Trigonal Cu2SnGeS6 from first principles

Cu2SnGeS6 was derived from ZnGeO3 (R-3) by replacing O by S, then replacing 50% of the Ge by Sn in an ordered pattern, then replacing Zn by Cu.

r2SCAN+D3(BJ): meta-GGA DFT (VASP), gave the structure
rev-vdW-DF2: plane-wave DFT (VASP), relaxed for itself

Computing times, on virtual CPUs of a shared Intel Xeon server
Method | k-points | One run
r2SCAN+D3(BJ) (VASP) | 6×6×6 | not given
r2SCAN+D3(BJ) (GPAW) | 6×6×6 | 3.5 min on 8 CPUs
rev-vdW-DF2 (VASP) | 6×6×6 | not given
MGGAC (VASP) | 6×6×6 | not given
HSE06+D3(BJ) (VASP) | 3×3×3 | not given
HSE12s (VASP) | 3×3×3 | not given
One run is the wall time to compute the 10-atom cell from scratch, at fixed geometry with those k-points, plus any analysis of its bands, orbitals and charges, which differs between methods.

The formation energy's elemental references include the S8 molecule. The density of states is a broadened average over interpolated bands, and can be 20% or more from the value at the Fermi level itself.

{"space_group": "R3 (No. 146, hexagonal axes)", "abc_angstrom": [6.093, 6.093, 18.247], "angles": [90, 90, 120], "sites": [["S", "9b", 0.0309, 0.3483, 0.2506], ["S", "9b", 0.656, 0.0226, 0.083], ["Cu", "3a", 0, 0, 0.0757], ["Cu", "3a", 0, 0, 0.9232], ["Sn", "3a", 0, 0, 0.3349], ["Ge", "3a", 0, 0, 0.6654]]}

Property | r2SCAN+D3(BJ) | rev-vdW-DF2
Formation energy (eV/atom) | −0.267 | −0.258
Volume per atom (Å³) | 19.55 | 19.85
Density of states at E_F (states/eV per atom) | 0.60 | 0.66

It has no band gap in r2SCAN+D3(BJ), and the states at the Fermi level are mainly S p and Cu d.